TaMo7 (I4/mmm)

The starting structure is a calculated one from the Alexandria database (agm003264796).

Method
We optimised the atoms and lattice with plane-wave r2SCAN in our DFT code, keeping the symmetry. For comparison we relaxed it with PBEsol (our DFT code) and the machine-learned potential PET-OMat-S.

Computing times, on virtual CPUs of a shared AMD EPYC server
Method | k-points | One run
r2SCAN (our DFT code) | 8×8×8 | 47 s on 1 CPU
PBEsol (our DFT code) | 8×8×8 | 38 s on 1 CPU
MS-PBEl (VASP) | 8×8×8 | not given
MS2 (GPAW) | 8×8×8 | not given
HSE06 (our DFT code) | 7×7×7 | 79 s on 8 CPUs
PET-OMat-S | n/a | under 1 s on 1 CPU
One run is the wall time to compute the 8-atom cell from scratch, at fixed geometry with those k-points, plus any analysis of its bands, orbitals and charges, which differs between methods.

The resistivity is only the part that phonons cause in a perfect, ordered crystal, by the Boltzmann equation with harmonic phonons and no thermal expansion. In tests, half of 74 compounds measured 1.1 to 2 times r2SCAN's value, or 1.2 to 2.1 times PBEsol's, in part from their defects. A quarter measured more, carbides often several times as much, and a few about a third less than was computed. Spin-orbit coupling is left out, and can matter with Ta: in tests with Ta, W, Re, Ir and Pt, leaving it out put the resistivity 4 to 36% low. The mean over directions is the inverse of the mean conductivity, and is near a polycrystal's value.

Properties
Property | r2SCAN | PBEsol | PET-OMat-S
Formation energy (eV/atom) | −0.068 | −0.064 | −0.062
Volume per atom (Å³) | 15.90 | 15.59 | 16.05
Resistivity from phonons at 300 K (mean over directions), in μΩ cm | 5.62 | 5.44 | n/a
Bulk modulus (GPa) | n/a | 271 | 242

It has no band gap in r2SCAN, and the states at the Fermi level are mainly Mo d. It has none in HSE06 either.

Stability
At 0 K, r2SCAN finds no imaginary vibration in a supercell of 216 atoms.

Structure
The crystal is tetragonal (I4/mmm). Its primitive cell in extended XYZ format, in Å:
8
Lattice="0 -4.4754 0 -4.4754 0 0 2.2377 -2.2377 -6.3509" pbc="T T T"
Mo -2.238 -2.238 0
Mo -2.238 -2.238 -3.186
Mo 0 -4.475 -3.164
Mo -2.238 -4.475 -4.744
Mo 0 -2.238 -1.607
Mo 0 -2.238 -4.744
Mo -2.238 -4.475 -1.607
Ta 0 0 0